Relaxed structures: TaNb3N4

One point defect at a time was put into TaNb3N4: N vacancy (next to 6 Nb); Nb vacancy (site 2 of 2); Ta-on-Nb antisite (site 2 of 2). The perfect cell has 32 atoms. Its lattice was held, and the atoms relaxed.

TaNb3N4 (P-6m2), relaxed in r2SCAN (VASP):
{"group": "P-6m2", "cell": {"a": 2.965, "c": 11.193}, "sites": [["N", "2i", "2/3", "1/3", 0.125], ["N", "2i", "2/3", "1/3", 0.3756], ["Nb", "1a", 0, 0, 0], ["Nb", "2h", "1/3", "2/3", 0.2494], ["Ta", "1b", 0, 0, 0.5]]}

A neutral N vacancy (next to 6 Nb) in TaNb3N4 (P-6m2), 32-atom cell, relaxed in r2SCAN (VASP):
{"group": "P3m1", "cell": {"a": 5.93, "c": 11.193}, "sites": [["N", "1a", 0, 0, 0.3738], ["N", "1a", 0, 0, 0.6241], ["N", "1a", 0, 0, 0.8772], ["N", "3d", 0.0002, 0.5001, 0.125], ["N", "3d", 0.0033, 0.5016, 0.3756], ["N", "3d", 0.5, 0.0001, 0.6242], ["N", "3d", 0.5014, 0.0029, 0.8753], ["Nb", "1b", "1/3", "2/3", 0.2484], ["Nb", "1b", "1/3", "2/3", 0.7524], ["Nb", "1c", "2/3", "1/3", 0.0012], ["Nb", "3d", 0.1676, 0.3352, 0.0021], ["Nb", "3d", 0.3337, 0.1668, 0.7512], ["Nb", "3d", 0.3352, 0.1676, 0.2473], ["Ta", "1c", "2/3", "1/3", 0.4979], ["Ta", "3d", 0.1668, 0.3336, 0.4994]]}

A neutral N vacancy (next to 6 Nb) in TaNb3N4 (P-6m2), 32-atom cell, relaxed in PBEsol (VASP):
{"group": "P3m1", "cell": {"a": 5.91, "c": 11.041}, "sites": [["N", "1a", 0, 0, 0.3731], ["N", "1a", 0, 0, 0.6245], ["N", "1a", 0, 0, 0.8777], ["N", "3d", 0.0001, 0.5001, 0.1248], ["N", "3d", 0.0033, 0.5017, 0.3757], ["N", "3d", 0.5, 0.0001, 0.6245], ["N", "3d", 0.5014, 0.0029, 0.875], ["Nb", "1b", "1/3", "2/3", 0.2481], ["Nb", "1b", "1/3", "2/3", 0.7526], ["Nb", "1c", "2/3", "1/3", 0.0013], ["Nb", "3d", 0.1677, 0.3354, 0.0022], ["Nb", "3d", 0.3336, 0.1668, 0.7515], ["Nb", "3d", 0.3355, 0.1678, 0.2471], ["Ta", "1c", "2/3", "1/3", 0.4979], ["Ta", "3d", 0.1667, 0.3335, 0.4992]]}

A neutral Nb vacancy (site 2 of 2) in TaNb3N4 (P-6m2), 32-atom cell, relaxed in r2SCAN (VASP):
{"group": "P-6m2", "cell": {"a": 5.93, "c": 11.193}, "sites": [["N", "2h", "1/3", "2/3", 0.1208], ["N", "2h", "1/3", "2/3", 0.373], ["N", "6n", 0.33, 0.165, 0.3743], ["N", "6n", 0.3452, 0.1726, 0.1248], ["Nb", "2i", "2/3", "1/3", 0.2493], ["Nb", "3j", 0.5062, 0.0124, 0], ["Nb", "6n", 0.1658, 0.3315, 0.2435], ["Ta", "1b", 0, 0, 0.5], ["Ta", "3k", 0.0003, 0.5001, 0.5]]}

A neutral Nb vacancy (site 2 of 2) in TaNb3N4 (P-6m2), 32-atom cell, relaxed in PBEsol (VASP):
{"group": "P-6m2", "cell": {"a": 5.91, "c": 11.041}, "sites": [["N", "2h", "1/3", "2/3", 0.1214], ["N", "2h", "1/3", "2/3", 0.373], ["N", "6n", 0.3298, 0.1649, 0.3743], ["N", "6n", 0.3438, 0.1719, 0.1252], ["Nb", "2i", "2/3", "1/3", 0.2496], ["Nb", "3j", 0.505, 0.0099, 0], ["Nb", "6n", 0.1657, 0.3314, 0.2435], ["Ta", "1b", 0, 0, 0.5], ["Ta", "3k", 0.0001, 0.5001, 0.5]]}

A neutral Ta-on-Nb antisite (site 2 of 2) in TaNb3N4 (P-6m2), 32-atom cell, relaxed in r2SCAN (VASP):
{"group": "P-6m2", "cell": {"a": 5.93, "c": 11.193}, "sites": [["N", "2h", "1/3", "2/3", 0.1254], ["N", "2h", "1/3", "2/3", 0.3757], ["N", "6n", 0.3306, 0.1653, 0.1246], ["N", "6n", 0.3336, 0.1668, 0.3756], ["Nb", "2i", "2/3", "1/3", 0.249], ["Nb", "3j", 0.0012, 0.5006, 0], ["Nb", "6n", 0.1667, 0.3334, 0.2497], ["Ta", "1a", 0, 0, 0], ["Ta", "1b", 0, 0, 0.5], ["Ta", "3k", 0.5, 0, 0.5]]}

A neutral Ta-on-Nb antisite (site 2 of 2) in TaNb3N4 (P-6m2), 32-atom cell, relaxed in PBEsol (VASP):
{"group": "P-6m2", "cell": {"a": 5.91, "c": 11.041}, "sites": [["N", "2h", "1/3", "2/3", 0.1252], ["N", "2h", "1/3", "2/3", 0.3755], ["N", "6n", 0.3312, 0.1656, 0.1246], ["N", "6n", 0.3337, 0.1669, 0.3754], ["Nb", "2i", "2/3", "1/3", 0.2489], ["Nb", "3j", 0.001, 0.5005, 0], ["Nb", "6n", 0.1667, 0.3335, 0.2496], ["Ta", "1a", 0, 0, 0], ["Ta", "1b", 0, 0, 0.5], ["Ta", "3k", 0.5, 0, 0.5]]}
